Relaxed structures: BeP2

In BeP2, one P atom in 32 (site 4 of 5) was replaced by Li or Au. All runs used one cell of 48 atoms, in which the atoms and the lattice relaxed.

BeP2 (C2/c), relaxed in r2SCAN+D4+SOC:
{"group": "C2/c", "cell": {"a": 10.002, "b": 10.003, "c": 7.892, "beta": 108.43}, "sites": [["Be", "8f", 0.0835, 0.1865, 0.5767], ["Be", "8f", 0.1702, 0.4394, 0.9266], ["P", "4e", 0, 0.0672, 0.75], ["P", "4e", 0, 0.4424, 0.25], ["P", "8f", 0.0808, 0.312, 0.0794], ["P", "8f", 0.166, 0.064, 0.4162], ["P", "8f", 0.246, 0.3123, 0.753]]}

Li substituting for P (site 4 of 5) in BeP2 (C2/c), 1 in 32, relaxed in HSE06:
48
Lattice="2.4583 -4.9975 7.5006 2.5369 5.0447 7.5058 -10.0337 -0.0786 0.0183" pbc="T T T"
P -5.639 -0.625 1.883
P -0.674 -0.811 1.962
Li -0.054 1.345 2.306
P -6.901 -1.944 3.131
Be -1.949 -1.95 3.167
Be -4.366 0.564 3.222
Be -8.081 -0.786 4.428
P -3.14 -0.706 4.394
P -5.628 1.87 4.351
Be -0.797 2.056 4.65
P 0.642 -1.912 5.618
P -6.892 0.56 5.602
P -4.324 3.095 5.644
P -4.45 -1.928 5.668
P -1.914 0.595 5.679
P 0.662 3.163 5.693
P -3.135 -3.18 6.916
P -0.629 -0.676 6.909
Be -5.64 -0.631 6.941
P 1.937 1.887 6.933
P -5.621 4.337 6.927
Be 1.861 -3.164 6.982
Be -3.158 1.843 6.974
Be -0.601 4.406 6.973
Be -4.438 -4.415 8.08
P -6.844 -1.945 8.11
Be -1.878 -1.915 8.093
Be 0.629 0.6 8.064
Be -6.881 3.102 8.133
P -1.87 3.099 8.126
P 0.615 -4.471 8.157
P -4.383 0.598 8.155
P -0.688 -3.191 9.393
P -5.493 -3.107 9.411
P -3.123 -0.702 9.398
P 1.913 -0.584 9.365
P -5.686 1.828 9.417
P -0.57 1.846 9.383
P 0.653 -1.921 10.611
P -1.884 0.614 10.619
Be -4.376 -1.855 10.668
Be 3.154 0.625 10.714
Be -0.649 -0.628 11.836
P -5.624 -0.683 11.911
Be -3.11 1.841 11.854
P 1.865 1.883 11.855
P 0.632 0.581 13.128
P -4.393 0.641 13.164

Li substituting for P (site 4 of 5) in BeP2 (C2/c), 1 in 32, relaxed in PBEsol:
48
Lattice="2.4395 -4.9782 7.4589 2.5261 5.0347 7.4676 -9.9997 -0.0867 0.0267" pbc="T T T"
P -5.62 -0.621 1.879
P -0.652 -0.82 1.979
Li -0.074 1.374 2.262
P -6.898 -1.927 3.137
Be -1.948 -1.95 3.165
Be -4.355 0.557 3.21
Be -8.144 -0.713 4.328
P -5.608 1.86 4.328
P -3.138 -0.707 4.371
Be -0.765 2.014 4.611
P -4.456 -1.927 5.644
P 0.653 -1.89 5.577
P -6.893 0.54 5.561
P -4.298 3.082 5.625
P -1.913 0.599 5.657
P 0.651 3.154 5.668
P -3.136 -3.177 6.899
Be 1.846 -3.145 6.943
P -0.63 -0.678 6.889
Be -5.638 -0.628 6.898
Be -3.147 1.833 6.946
P 1.93 1.883 6.915
P -5.601 4.323 6.91
Be -0.597 4.386 6.944
Be -4.429 -4.413 8.042
Be 0.623 0.599 8.023
P 0.612 -4.461 8.116
P -6.823 -1.945 8.068
Be -1.877 -1.914 8.055
P -4.379 0.589 8.104
Be -6.852 3.087 8.1
P -1.862 3.089 8.081
P -0.706 -3.185 9.349
P 1.899 -0.569 9.318
P -0.556 1.841 9.343
P -5.465 -3.105 9.379
P -3.119 -0.715 9.354
P -5.68 1.818 9.375
P 0.64 -1.912 10.575
Be -4.364 -1.842 10.628
P -1.888 0.615 10.577
Be 3.134 0.629 10.655
Be -0.655 -0.627 11.782
Be -3.116 1.845 11.798
P 1.856 1.88 11.791
P -5.616 -0.679 11.85
P 0.624 0.573 13.067
P -4.389 0.654 13.103

Li substituting for P (site 4 of 5) in BeP2 (C2/c), 1 in 32, relaxed in r2SCAN:
48
Lattice="2.4676 -5.0136 7.5185 2.5441 5.0604 7.5241 -10.0661 -0.0766 0.0181" pbc="T T T"
P -5.657 -0.626 1.888
P -0.678 -0.813 1.958
Li -0.066 1.36 2.301
P -6.924 -1.948 3.14
Be -1.951 -1.953 3.175
Be -4.379 0.567 3.23
P -3.15 -0.705 4.404
P -5.644 1.876 4.36
Be -8.096 -0.797 4.451
Be -0.804 2.066 4.665
P 0.645 -1.917 5.633
P -6.913 0.562 5.616
P -4.463 -1.933 5.68
P -1.918 0.599 5.693
P -4.338 3.106 5.658
P 0.663 3.171 5.705
P -3.146 -3.191 6.933
P -0.63 -0.676 6.928
P -5.639 4.353 6.944
Be 1.869 -3.176 6.997
Be -5.657 -0.633 6.958
Be -3.168 1.849 6.994
P 1.942 1.892 6.95
Be -0.605 4.42 6.988
Be -4.452 -4.429 8.099
P -6.866 -1.95 8.129
Be -1.885 -1.92 8.111
Be 0.631 0.602 8.085
Be -6.904 3.113 8.15
P -1.875 3.111 8.146
P 0.616 -4.485 8.174
P -4.398 0.599 8.174
P -0.69 -3.2 9.415
P -5.51 -3.115 9.429
P -3.134 -0.705 9.422
P 1.918 -0.586 9.388
P -5.704 1.835 9.438
P -0.57 1.855 9.408
P 0.654 -1.926 10.642
P -1.89 0.616 10.644
Be -4.391 -1.863 10.694
Be 3.165 0.626 10.74
P -5.643 -0.684 11.938
Be -0.653 -0.628 11.865
Be -3.119 1.848 11.88
P 1.874 1.889 11.882
P -4.407 0.643 13.195
P 0.634 0.584 13.159

Li substituting for P (site 4 of 5) in BeP2 (C2/c), 1 in 32, relaxed in r2SCAN+D4+SOC:
48
Lattice="2.4555 -4.993 7.4854 2.5337 5.0418 7.4918 -10.026 -0.0782 0.0197" pbc="T T T"
P -5.633 -0.624 1.88
P -0.666 -0.808 1.963
Li -0.077 1.368 2.284
P -6.901 -1.938 3.129
Be -1.944 -1.947 3.162
Be -4.362 0.564 3.215
P -5.621 1.868 4.342
Be -8.085 -0.776 4.413
P -3.139 -0.704 4.383
Be -0.793 2.049 4.639
P 0.645 -1.906 5.606
P -6.891 0.557 5.589
P -4.318 3.093 5.636
P -4.45 -1.926 5.656
P -1.91 0.597 5.668
P 0.659 3.158 5.679
P -3.136 -3.179 6.907
P -0.628 -0.675 6.901
Be -5.639 -0.631 6.926
P 1.934 1.885 6.924
P -5.616 4.336 6.919
Be 1.86 -3.161 6.966
Be -3.154 1.841 6.962
Be -0.601 4.4 6.959
P 0.615 -4.469 8.14
Be -4.436 -4.413 8.068
P -6.837 -1.945 8.096
Be -1.878 -1.914 8.078
P -4.382 0.596 8.135
Be 0.628 0.6 8.051
Be -6.875 3.1 8.12
P -1.867 3.098 8.109
P 1.91 -0.581 9.348
P -0.691 -3.188 9.374
P -5.491 -3.11 9.4
P -3.122 -0.705 9.381
P -5.684 1.827 9.398
P -0.566 1.847 9.369
P 0.648 -1.916 10.599
P -1.885 0.614 10.602
Be -4.374 -1.855 10.65
Be 3.15 0.625 10.692
Be -0.652 -0.626 11.817
Be -3.111 1.843 11.831
P 1.865 1.881 11.831
P -5.621 -0.68 11.885
P -4.391 0.644 13.139
P 0.63 0.58 13.105

Au substituting for P (site 4 of 5) in BeP2 (C2/c), 1 in 32, relaxed in HSE06:
48
Lattice="2.4623 -5.0112 7.4806 2.5632 5.0541 7.4755 -10.0609 -0.1009 0.0072" pbc="T T T"
P -0.851 -0.899 1.903
P -5.67 -0.629 1.878
Au 0.651 0.642 2.705
P -6.942 -1.944 3.128
Be -2.042 -1.997 3.202
Be -4.389 0.574 3.203
Be -8.195 -0.715 4.338
P -5.648 1.874 4.341
P -3.172 -0.691 4.39
Be -0.579 1.84 4.35
P 0.64 -1.902 5.6
P -6.914 0.542 5.574
P -1.881 0.624 5.606
P -4.334 3.108 5.619
P 0.636 3.136 5.618
P -4.478 -1.928 5.654
P -3.145 -3.181 6.884
P -0.646 -0.668 6.874
Be -5.667 -0.633 6.922
Be -3.145 1.844 6.917
P 1.928 1.897 6.888
P -5.64 4.35 6.901
Be -0.597 4.397 6.918
Be 1.851 -3.157 6.968
Be -4.441 -4.425 8.042
Be 0.621 0.604 8.029
P 0.57 -4.442 8.116
P -6.917 -1.929 8.079
Be -1.887 -1.909 8.062
P -4.389 0.606 8.107
Be -6.906 3.074 8.075
P -1.878 3.109 8.083
P -5.428 -2.969 9.334
P -0.595 1.84 9.343
P -0.704 -3.175 9.373
P -3.121 -0.679 9.36
P 1.883 -0.573 9.356
P -5.694 1.83 9.374
P 0.66 -1.941 10.594
P -1.894 0.621 10.59
Be -4.347 -1.794 10.672
Be 3.158 0.64 10.671
Be -0.643 -0.643 11.772
Be -3.122 1.851 11.813
P 1.878 1.896 11.819
P -5.654 -0.681 11.877
P -4.409 0.641 13.119
P 0.637 0.576 13.071

Au substituting for P (site 4 of 5) in BeP2 (C2/c), 1 in 32, relaxed in PBEsol:
48
Lattice="2.4514 -4.9962 7.4491 2.5562 5.0401 7.4433 -10.0307 -0.1047 0.009" pbc="T T T"
P -0.848 -0.908 1.896
P -5.654 -0.619 1.873
Au 0.652 0.643 2.686
P -6.931 -1.933 3.131
Be -2.04 -1.995 3.199
Be -4.377 0.569 3.188
Be -8.202 -0.689 4.304
Be -0.549 1.803 4.315
P -5.63 1.863 4.315
P -3.168 -0.687 4.369
P -6.899 0.526 5.548
P -4.48 -1.926 5.634
P 0.65 -1.894 5.577
P -1.873 0.633 5.584
P -4.308 3.096 5.596
P 0.622 3.121 5.593
P -3.141 -3.177 6.868
Be 1.84 -3.144 6.94
P -0.645 -0.667 6.859
Be -5.655 -0.629 6.891
Be -3.133 1.836 6.89
P 1.922 1.892 6.874
P -5.62 4.338 6.881
Be -0.594 4.378 6.887
Be -4.433 -4.421 8.009
P -6.902 -1.924 8.035
Be -1.884 -1.907 8.03
Be 0.619 0.602 7.996
Be -6.88 3.066 8.043
P -1.869 3.1 8.042
P 0.565 -4.429 8.075
P -4.379 0.6 8.064
P -0.716 -3.168 9.337
P -5.403 -2.96 9.29
P -3.114 -0.692 9.322
P 1.874 -0.562 9.321
P -5.688 1.824 9.336
P -0.581 1.833 9.306
P 0.662 -1.943 10.564
Be -4.335 -1.787 10.635
P -1.888 0.615 10.554
Be 3.148 0.64 10.622
Be -0.64 -0.648 11.723
P -5.645 -0.68 11.823
Be -3.117 1.846 11.764
P 1.876 1.889 11.762
P 0.635 0.563 13.015
P -4.399 0.65 13.065

Au substituting for P (site 4 of 5) in BeP2 (C2/c), 1 in 32, relaxed in r2SCAN:
48
Lattice="2.4706 -5.0267 7.4965 2.5705 5.0694 7.4915 -10.092 -0.0999 0.0071" pbc="T T T"
P -0.849 -0.897 1.903
P -5.687 -0.632 1.882
Au 0.651 0.644 2.731
P -6.966 -1.947 3.137
Be -2.043 -1.999 3.207
Be -4.402 0.576 3.21
Be -8.226 -0.708 4.341
P -3.181 -0.69 4.398
Be -0.576 1.84 4.354
P -5.665 1.878 4.351
P 0.644 -1.906 5.612
P -6.936 0.543 5.586
P -1.885 0.628 5.619
P -4.347 3.117 5.632
P 0.636 3.144 5.628
P -4.491 -1.933 5.664
P -3.156 -3.19 6.9
P -0.647 -0.669 6.89
Be -5.683 -0.635 6.937
Be -3.155 1.85 6.934
P 1.932 1.902 6.903
P -5.656 4.366 6.916
Be -0.598 4.41 6.933
Be 1.857 -3.167 6.981
Be 0.622 0.606 8.047
P 0.572 -4.454 8.132
Be -4.454 -4.44 8.059
P -6.939 -1.935 8.096
Be -1.893 -1.913 8.078
P -4.403 0.607 8.124
Be -6.926 3.084 8.09
P -1.882 3.119 8.1
P -0.706 -3.184 9.393
P -5.45 -2.983 9.354
P -3.132 -0.682 9.381
P 1.889 -0.576 9.377
P -5.711 1.837 9.393
P -0.596 1.847 9.365
P 0.662 -1.946 10.619
P -1.899 0.622 10.612
Be -4.363 -1.803 10.693
Be 3.169 0.642 10.695
Be -0.645 -0.644 11.798
Be -3.132 1.857 11.836
P 1.885 1.901 11.844
P -5.672 -0.682 11.901
P -4.422 0.642 13.147
P 0.64 0.579 13.1

Au substituting for P (site 4 of 5) in BeP2 (C2/c), 1 in 32, relaxed in r2SCAN+D4+SOC:
48
Lattice="2.4602 -5.0065 7.4657 2.56 5.0492 7.4607 -10.0514 -0.0998 0.0075" pbc="T T T"
P -0.844 -0.894 1.899
P -5.664 -0.627 1.875
Au 0.648 0.642 2.716
P -6.939 -1.938 3.127
Be -2.036 -1.993 3.196
Be -4.385 0.574 3.195
Be -8.201 -0.699 4.318
Be -0.567 1.825 4.33
P -5.642 1.87 4.332
P -3.17 -0.687 4.379
P -4.476 -1.926 5.642
P 0.644 -1.897 5.588
P -6.91 0.538 5.563
P -1.877 0.628 5.595
P -4.327 3.105 5.609
P 0.631 3.13 5.604
P -3.144 -3.178 6.874
P -0.644 -0.666 6.864
Be -5.662 -0.632 6.907
Be -3.14 1.842 6.904
P 1.924 1.895 6.878
P -5.633 4.348 6.891
Be -0.596 4.39 6.902
Be 1.849 -3.152 6.951
Be -4.437 -4.423 8.028
Be -1.886 -1.906 8.046
Be 0.62 0.604 8.015
P 0.569 -4.436 8.097
P -6.912 -1.927 8.062
P -4.386 0.604 8.087
Be -6.898 3.072 8.059
P -1.874 3.107 8.065
P -5.428 -2.973 9.319
P -3.119 -0.682 9.342
P 1.88 -0.571 9.339
P -0.592 1.839 9.327
P -0.706 -3.171 9.355
P -5.691 1.829 9.355
P 0.66 -1.94 10.579
P -1.892 0.619 10.572
Be 3.155 0.64 10.649
Be -4.344 -1.795 10.652
Be -0.642 -0.643 11.751
Be -3.121 1.851 11.789
P 1.878 1.893 11.795
P -5.651 -0.679 11.851
P 0.637 0.574 13.047
P -4.405 0.643 13.093
